Er2PrCo2Ge2 (Pbcm)

The starting structure is that of Pr3Ru2Ge2 (Pbcm), with the Pr on one of its sites replaced by Er, and Ru replaced by Co.

VASP relaxed the atoms and the lattice in PBE, with PBE PAW potentials (Co, Ge_d, Pr_3, Er_3), a 520 eV cutoff, Gaussian smearing of 0.1 eV and 5×4×2 k-points along the computed cell's own vectors. The spins are collinear and spin–orbit coupling is left out, so no moment has an orbital part. An atom's moment is the part within a sphere round it, so the atoms' moments needn't add up to the cell's.

Computing times, on virtual CPUs of a shared server
Method | k-points | Work | Runs | Total CPU time
PBE (VASP) | 5×4×2 | 1 cell of 28 atoms, relaxed | 5 | 21 h
A total includes any relaxation, mostly from another method's geometry, and further runs for band edges, spin states, other properties or references, whose cells and meshes can differ.

The 4f electrons of Pr are frozen in the core, as in Pr³⁺, so no computed moment includes theirs. By Hund's rules the free ion has 3.2 μB, from spin and orbit together, and a crystal's field can lower that. The 4f electrons of Er are frozen in the core, as in Er³⁺, so no computed moment includes theirs. By Hund's rules the free ion has 9 μB, from spin and orbit together, and a crystal's field can lower that. The PBE formation energy is against the pure elements, each relaxed by the same method, and has no fitted corrections. In a test on known compounds, such values lay typically 0.05 eV per atom from measured enthalpies, and over 0.18 in one case of ten. It doesn't show whether the crystal is stable against other compounds.

Property | Method and value
Net spin moment of the 28-atom cell, without the 4f electrons of Pr and Er | PBE gives 0.00 μB
Formation energy | PBE gives −0.568 eV/atom
Volume | PBE gives 19.91 Å³ per atom

In PBE the state given has no atom with a moment of 0.1 μB or more, and no gap or one of under 0.1 eV. Its spins started with sizes of 2.5 μB on Co. The crystal was first relaxed from a start with parallel spins, and two other patterns of signs were then tried at that geometry. Both ended with much the same moments as the first. An order that wasn't tried may lie lower. The relaxation kept the symmetry of the atoms and their starting spins. Any distortions of under 0.02 Å were then averaged out.

The crystal is orthorhombic (Pbcm). Its 28-atom cell in JSON:
{"lattice_angstrom": [[5.6131, 0.0, 0.0], [0.0, 7.7646, 0.0], [0.0, 0.0, 12.7883]], "species": ["Co", "Co", "Co", "Co", "Co", "Co", "Co", "Co", "Ge", "Ge", "Ge", "Ge", "Ge", "Ge", "Ge", "Ge", "Pr", "Pr", "Pr", "Pr", "Er", "Er", "Er", "Er", "Er", "Er", "Er", "Er"], "fractional": [[0.1373, 0.0332, 0.0843], [0.8627, 0.9668, 0.5843], [0.1373, 0.4668, 0.9157], [0.8627, 0.5332, 0.4157], [0.8627, 0.9668, 0.9157], [0.1373, 0.0332, 0.4157], [0.8627, 0.5332, 0.0843], [0.1373, 0.4668, 0.5843], [0.3636, 0.105, 0.25], [0.6364, 0.895, 0.75], [0.3636, 0.395, 0.75], [0.6364, 0.605, 0.25], [0.876, 0.25, 0.0], [0.124, 0.75, 0.5], [0.124, 0.75, 0.0], [0.876, 0.25, 0.5], [0.8738, 0.2536, 0.25], [0.1262, 0.7464, 0.75], [0.8738, 0.2464, 0.75], [0.1262, 0.7536, 0.25], [0.6417, 0.895, 0.0983], [0.3583, 0.105, 0.5983], [0.6417, 0.605, 0.9017], [0.3583, 0.395, 0.4017], [0.3583, 0.105, 0.9017], [0.6417, 0.895, 0.4017], [0.3583, 0.395, 0.0983], [0.6417, 0.605, 0.5983]]}

Spin moments in μB, without the 4f electrons of Pr and Er, in the same order of atoms:
PBE: 0.00 0.00 0.00 0.00 0.00 0.00 0.00 0.00 0.00 0.00 0.00 0.00 0.00 0.00 0.00 0.00 0.00 0.00 0.00 0.00 0.00 0.00 0.00 0.00 0.00 0.00 0.00 0.00